Relaxed structures: GaAl2N3

In GaAl2N3, every N atom was replaced by P or As. Each began in the structure of GaAl2N3, and the atoms and the lattice relaxed within its symmetry.

GaAl2N3 (P63mc), relaxed in r2SCAN (our DFT code):
{"group": "P6_3mc", "cell": {"a": 3.131, "c": 15.168}, "sites": [["Al", "2b", "1/3", "2/3", 0.0014], ["Al", "2b", "1/3", "2/3", 0.6651], ["Ga", "2b", "1/3", "2/3", 0.3338], ["N", "2b", "1/3", "2/3", 0.1264], ["N", "2b", "1/3", "2/3", 0.4633], ["N", "2b", "1/3", "2/3", 0.79]]}

GaAl2N3 (P63mc), relaxed in r2SCAN-L (VASP):
{"group": "P6_3mc", "cell": {"a": 3.13, "c": 15.198}, "sites": [["Al", "2b", "1/3", "2/3", 0.0017], ["Al", "2b", "1/3", "2/3", 0.6649], ["Ga", "2b", "1/3", "2/3", 0.334], ["N", "2b", "1/3", "2/3", 0.1263], ["N", "2b", "1/3", "2/3", 0.4637], ["N", "2b", "1/3", "2/3", 0.7894]]}

GaAl2N3 (P63mc), relaxed in HSE06 (VASP):
{"group": "P6_3mc", "cell": {"a": 3.129, "c": 15.141}, "sites": [["Al", "2b", "1/3", "2/3", 0.0014], ["Al", "2b", "1/3", "2/3", 0.665], ["Ga", "2b", "1/3", "2/3", 0.3336], ["N", "2b", "1/3", "2/3", 0.1265], ["N", "2b", "1/3", "2/3", 0.4633], ["N", "2b", "1/3", "2/3", 0.7901]]}

GaAl2N3 (P63mc), relaxed in r2SCAN0 (VASP):
{"group": "P6_3mc", "cell": {"a": 3.116, "c": 15.071}, "sites": [["Al", "2b", "1/3", "2/3", 0.0015], ["Al", "2b", "1/3", "2/3", 0.665], ["Ga", "2b", "1/3", "2/3", 0.3336], ["N", "2b", "1/3", "2/3", 0.1265], ["N", "2b", "1/3", "2/3", 0.4634], ["N", "2b", "1/3", "2/3", 0.79]]}

GaAl2P3 (P63mc), relaxed in r2SCAN (our DFT code):
{"group": "P6_3mc", "cell": {"a": 3.859, "c": 19.051}, "sites": [["Al", "2b", "1/3", "2/3", 0.0007], ["Al", "2b", "1/3", "2/3", 0.6675], ["Ga", "2b", "1/3", "2/3", 0.3346], ["P", "2b", "1/3", "2/3", 0.1257], ["P", "2b", "1/3", "2/3", 0.4591], ["P", "2b", "1/3", "2/3", 0.7925]]}

GaAl2P3 (P63mc), relaxed in PBEsol (our DFT code):
{"group": "P6_3mc", "cell": {"a": 3.852, "c": 19.006}, "sites": [["Al", "2b", "1/3", "2/3", 0.0007], ["Al", "2b", "1/3", "2/3", 0.6676], ["Ga", "2b", "1/3", "2/3", 0.3345], ["P", "2b", "1/3", "2/3", 0.1257], ["P", "2b", "1/3", "2/3", 0.459], ["P", "2b", "1/3", "2/3", 0.7926]]}

GaAl2P3 (P63mc), relaxed in r2SCAN-L (VASP):
{"group": "P6_3mc", "cell": {"a": 3.849, "c": 19.002}, "sites": [["Al", "2b", "1/3", "2/3", 0.0009], ["Al", "2b", "1/3", "2/3", 0.6674], ["Ga", "2b", "1/3", "2/3", 0.3347], ["P", "2b", "1/3", "2/3", 0.1256], ["P", "2b", "1/3", "2/3", 0.4594], ["P", "2b", "1/3", "2/3", 0.7921]]}

GaAl2P3 (P63mc), relaxed in HSE06 (VASP):
{"group": "P6_3mc", "cell": {"a": 3.858, "c": 19.025}, "sites": [["Al", "2b", "1/3", "2/3", 0.0008], ["Al", "2b", "1/3", "2/3", 0.6674], ["Ga", "2b", "1/3", "2/3", 0.3345], ["P", "2b", "1/3", "2/3", 0.1257], ["P", "2b", "1/3", "2/3", 0.4593], ["P", "2b", "1/3", "2/3", 0.7923]]}

GaAl2As3 (P63mc), relaxed in r2SCAN (our DFT code):
{"group": "P6_3mc", "cell": {"a": 4.002, "c": 19.768}, "sites": [["Al", "2b", "1/3", "2/3", 0.0008], ["Al", "2b", "1/3", "2/3", 0.6674], ["As", "2b", "1/3", "2/3", 0.1256], ["As", "2b", "1/3", "2/3", 0.4592], ["As", "2b", "1/3", "2/3", 0.7923], ["Ga", "2b", "1/3", "2/3", 0.3347]]}

GaAl2As3 (P63mc), relaxed in PBEsol (our DFT code):
{"group": "P6_3mc", "cell": {"a": 3.999, "c": 19.739}, "sites": [["Al", "2b", "1/3", "2/3", 0.0007], ["Al", "2b", "1/3", "2/3", 0.6675], ["As", "2b", "1/3", "2/3", 0.1256], ["As", "2b", "1/3", "2/3", 0.4591], ["As", "2b", "1/3", "2/3", 0.7925], ["Ga", "2b", "1/3", "2/3", 0.3346]]}

GaAl2As3 (P63mc), relaxed in r2SCAN-L (VASP):
{"group": "P6_3mc", "cell": {"a": 4.005, "c": 19.77}, "sites": [["Al", "2b", "1/3", "2/3", 0.0009], ["Al", "2b", "1/3", "2/3", 0.6673], ["As", "2b", "1/3", "2/3", 0.1257], ["As", "2b", "1/3", "2/3", 0.4596], ["As", "2b", "1/3", "2/3", 0.792], ["Ga", "2b", "1/3", "2/3", 0.3346]]}

GaAl2As3 (P63mc), relaxed in r2SCAN0 (VASP):
{"group": "P6_3mc", "cell": {"a": 3.977, "c": 19.663}, "sites": [["Al", "2b", "1/3", "2/3", 0.0008], ["Al", "2b", "1/3", "2/3", 0.6675], ["As", "2b", "1/3", "2/3", 0.1256], ["As", "2b", "1/3", "2/3", 0.4592], ["As", "2b", "1/3", "2/3", 0.7923], ["Ga", "2b", "1/3", "2/3", 0.3347]]}
